Relaxed structures: ZrTiGe2Te2

One point defect at a time was put into ZrTiGe2Te2: Ti vacancy; Zr-on-Ti antisite; Ge vacancy. The perfect cell has 24 atoms. Its lattice was held, and the atoms relaxed.

ZrTiGe2Te2 (P4mm), relaxed in vdW-DF3-opt2 (Quantum ESPRESSO):
{"group": "P4mm", "cell": {"a": 3.823, "c": 8.41}, "sites": [["Ge", "2c", 0, 0.5, 0.2359], ["Te", "1a", 0, 0, 0.8418], ["Te", "1b", 0.5, 0.5, 0.5981], ["Ti", "1a", 0, 0, 0.4744], ["Zr", "1b", 0.5, 0.5, 0.9808]]}

A neutral Ti vacancy in ZrTiGe2Te2 (P4mm), 24-atom cell, relaxed in PBEsol (our DFT code):
{"group": "I4mm", "cell": {"a": 7.575, "c": 16.677}, "sites": [["Ge", "8d", 0, 0.2484, 0.1318], ["Ge", "8d", 0, 0.2491, 0.6309], ["Te", "2a", 0, 0, 0.3252], ["Te", "2a", 0, 0, 0.8295], ["Te", "4b", 0, 0.5, 0.3292], ["Te", "8c", 0.2499, 0.2499, 0.9554], ["Ti", "2a", 0, 0, 0.007], ["Ti", "4b", 0, 0.5, 0.011], ["Zr", "8c", 0.2491, 0.2491, 0.7599]]}

A neutral Ti vacancy in ZrTiGe2Te2 (P4mm), 24-atom cell, relaxed in vdW-DF3-opt2 (Quantum ESPRESSO):
{"group": "I4mm", "cell": {"a": 7.646, "c": 16.82}, "sites": [["Ge", "8d", 0, 0.2482, 0.132], ["Ge", "8d", 0, 0.2492, 0.6312], ["Te", "2a", 0, 0, 0.3254], ["Te", "2a", 0, 0, 0.8286], ["Te", "4b", 0, 0.5, 0.3285], ["Te", "8c", 0.2497, 0.2497, 0.9554], ["Ti", "2a", 0, 0, 0.0068], ["Ti", "4b", 0, 0.5, 0.0117], ["Zr", "8c", 0.2493, 0.2493, 0.7595]]}

A neutral Zr-on-Ti antisite in ZrTiGe2Te2 (P4mm), 24-atom cell, relaxed in PBEsol (our DFT code):
{"group": "I4mm", "cell": {"a": 7.575, "c": 16.677}, "sites": [["Ge", "8d", 0, 0.2498, 0.1323], ["Ge", "8d", 0, 0.2533, 0.6337], ["Te", "2a", 0, 0, 0.3284], ["Te", "2a", 0, 0, 0.8274], ["Te", "4b", 0, 0.5, 0.3299], ["Te", "8c", 0.2454, 0.2454, 0.9495], ["Ti", "2a", 0, 0, 0.0126], ["Ti", "4b", 0, 0.5, 0.0127], ["Zr", "2a", 0, 0, 0.5103], ["Zr", "8c", 0.2499, 0.2499, 0.2602]]}

A neutral Zr-on-Ti antisite in ZrTiGe2Te2 (P4mm), 24-atom cell, relaxed in vdW-DF3-opt2 (Quantum ESPRESSO):
{"group": "I4mm", "cell": {"a": 7.646, "c": 16.82}, "sites": [["Ge", "8d", 0, 0.25, 0.1324], ["Ge", "8d", 0, 0.2533, 0.6338], ["Te", "2a", 0, 0, 0.3279], ["Te", "2a", 0, 0, 0.8268], ["Te", "4b", 0, 0.5, 0.3293], ["Te", "8c", 0.2455, 0.2455, 0.9497], ["Ti", "2a", 0, 0, 0.0132], ["Ti", "4b", 0, 0.5, 0.0132], ["Zr", "2a", 0, 0, 0.5108], ["Zr", "8c", 0.2499, 0.2499, 0.2598]]}

A neutral Ge vacancy in ZrTiGe2Te2 (P4mm), 24-atom cell, relaxed in PBEsol (our DFT code):
{"group": "Imm2", "cell": {"a": 7.575, "b": 7.575, "c": 16.677}, "sites": [["Ge", "2a", 0, 0, 0.8822], ["Ge", "2b", 0, 0.5, 0.38], ["Ge", "2b", 0, 0.5, 0.8836], ["Ge", "8e", 0.2434, 0.2425, 0.3817], ["Te", "4c", 0.2482, 0, 0.5758], ["Te", "4c", 0.2495, 0.5, 0.5804], ["Te", "4d", 0, 0.2462, 0.2048], ["Te", "4d", 0, 0.248, 0.7004], ["Ti", "4c", 0.2396, 0.5, 0.763], ["Ti", "4c", 0.249, 0, 0.7617], ["Zr", "4d", 0, 0.2483, 0.0109], ["Zr", "4d", 0, 0.2564, 0.5089]]}

A neutral Ge vacancy in ZrTiGe2Te2 (P4mm), 24-atom cell, relaxed in vdW-DF3-opt2 (Quantum ESPRESSO):
{"group": "Imm2", "cell": {"a": 7.646, "b": 7.646, "c": 16.82}, "sites": [["Ge", "2a", 0, 0, 0.38], ["Ge", "2a", 0, 0, 0.8836], ["Ge", "2b", 0, 0.5, 0.8824], ["Ge", "8e", 0.2427, 0.2584, 0.3819], ["Te", "4c", 0.2482, 0.5, 0.5751], ["Te", "4c", 0.2498, 0, 0.5795], ["Te", "4d", 0, 0.2522, 0.7008], ["Te", "4d", 0, 0.2538, 0.2051], ["Ti", "4c", 0.2395, 0, 0.7638], ["Ti", "4c", 0.249, 0.5, 0.7626], ["Zr", "4d", 0, 0.2435, 0.5083], ["Zr", "4d", 0, 0.2516, 0.0102]]}
